Relaxed structures: MgZn3SnO6

In MgZn3SnO6, every Sn atom was replaced by Ge or Hf. Each began in the structure of MgZn3SnO6, and the atoms and the lattice relaxed within its symmetry.

MgZn3GeO6 (R3m), held on the lattice of MgZn3SnO6, relaxed in PBE (VASP):
{"group": "R3m", "cell": {"a": 3.383, "c": 40.994}, "sites": [["Ge", "3a", 0, 0, 0.0109], ["Mg", "3a", 0, 0, 0.8699], ["O", "3a", 0, 0, 0.0619], ["O", "3a", 0, 0, 0.1899], ["O", "3a", 0, 0, 0.3173], ["O", "3a", 0, 0, 0.6877], ["O", "3a", 0, 0, 0.7926], ["O", "3a", 0, 0, 0.9193], ["Zn", "3a", 0, 0, 0.1404], ["Zn", "3a", 0, 0, 0.2677], ["Zn", "3a", 0, 0, 0.7426]]}
